Relaxed structures: AuAg2S2

In AuAg2S2, every S atom was replaced by Se or Te. Each began in the structure of AuAg2S2, and the atoms and the lattice relaxed within its symmetry.

AuAg2S2 (C2/m), unstable to distortion according to a learned potential, relaxed in r2SCAN (VASP):
{"group": "C2/m", "cell": {"a": 12.904, "b": 4.907, "c": 7.345, "beta": 111.58}, "sites": [["Ag", "4i", 0.0666, 0, 0.3682], ["Ag", "4i", 0.1734, 0.5, 0.0888], ["Au", "4i", 0.1794, 0.5, 0.5956], ["S", "4i", 0.0497, 0.5, 0.279], ["S", "4i", 0.1934, 0, 0.0851]]}

AuAg2Se2 (C2/m), relaxed in r2SCAN (VASP):
{"group": "C2/m", "cell": {"a": 13.114, "b": 5.084, "c": 7.715, "beta": 111.9}, "sites": [["Ag", "4i", 0.0895, 0, 0.4104], ["Ag", "4i", 0.171, 0.5, 0.0979], ["Au", "4i", 0.181, 0.5, 0.605], ["Se", "4i", 0.0451, 0.5, 0.2871], ["Se", "4i", 0.1899, 0, 0.071]]}

AuAg2Se2 (C2/m), held on the lattice of AuAg2S2, relaxed in PBEsol (VASP):
{"group": "C2/m", "cell": {"a": 12.496, "b": 4.84, "c": 7.297, "beta": 111.13}, "sites": [["Ag", "4i", 0.0998, 0, 0.4359], ["Ag", "4i", 0.2, 0.5, 0.1567], ["Au", "4i", 0.1841, 0.5, 0.6371], ["Se", "4i", 0.039, 0.5, 0.2966], ["Se", "4i", 0.1589, 0, 0.033]]}

AuAg2Se2 (C2/m), held on the lattice of AuAg2S2, relaxed in r2SCAN (VASP):
{"group": "C2/m", "cell": {"a": 12.902, "b": 4.906, "c": 7.346, "beta": 111.6}, "sites": [["Ag", "4i", 0.0903, 0, 0.4216], ["Ag", "4i", 0.1784, 0.5, 0.1191], ["Au", "4i", 0.1834, 0.5, 0.6152], ["Se", "4i", 0.0372, 0.5, 0.2867], ["Se", "4i", 0.1766, 0, 0.0508]]}
